Crystal record: SnHf2SiO8 (Cmmm)

SnHf2SiO8 was built from SnGe2SiO8 (Cmmm; itself made from GeO2 by substitution) by replacing Ge by Hf.

Our DFT code relaxed the cell in r2SCAN, with our DFT code's soft PAW datasets, plane waves to 500 eV, Gaussian smearing of 0.02 eV. That geometry also served for the hybrid HSE06 (our DFT code).

Computing times, on virtual CPUs of a shared AMD EPYC server
Method | k-points | One run
r2SCAN (our DFT code) | 6×6×5 | 37 s on 1 CPU
mBJ (VASP) | 6×6×5 | not given
TM (VASP) | 6×6×5 | not given
HSE06 (our DFT code) | 4×4×3 | 62 s on 1 CPU
HISS+SOC (our DFT code) | 4×4×3 | 3.2 min on 4 CPUs
One run is the wall time to compute the 12-atom cell from scratch, at fixed geometry with those k-points, plus any analysis of its bands, orbitals and charges, which differs between methods.

For the thermal conductivity, force constants were fitted to randomly displaced supercells, with k-meshes of their own, for the phonons' Boltzmann equation with three-phonon, four-phonon and isotope scattering. The crystal is perfect, ordered and at its 0 K volume, and conduction and scattering by electrons are left out. With r2SCAN or PBEsol, half of about 90 measured crystals came within a fifth and nine in ten within a factor of 2, not counting the softest and most anharmonic, for which no value is given. A random alloy can conduct several times less than an ordered one, and tens of times less if its masses differ widely. A learned potential lacks long-range dipole forces, and is typically 10 to 25% from DFT.

Method | Band gap (eV) | Formation energy (eV/atom) | Volume per atom (Å³) | Mean lattice thermal conductivity at 300 K (W/(m K))
r2SCAN | 2.56 | −2.969 | 11.18 | 18.8
HSE06 | 3.63 | n/a | n/a | n/a

In r2SCAN the gap is direct; the valence edge is mainly O p; the conduction edge is mainly Hf d and Sn s. The hybrid HISS+SOC in our DFT code disagrees on the band gap, giving 4.58 eV.

At 0 K, r2SCAN finds no imaginary vibration at the zone centre.

The crystal is orthorhombic (Cmmm). Its primitive cell in POSCAR format:
SnHf2SiO8
1.0
3.2839 -3.3084 0
3.2839 3.3084 0
0 0 6.1719
O Si Hf Sn
8 1 2 1
Direct
0.316 0.684 0.7793
0.78 0.78 0
0.684 0.316 0.7793
0.22 0.22 0
0.316 0.684 0.2207
0.805 0.805 0.5
0.684 0.316 0.2207
0.195 0.195 0.5
0.5 0.5 0
0 0 0.7601
0 0 0.2399
0.5 0.5 0.5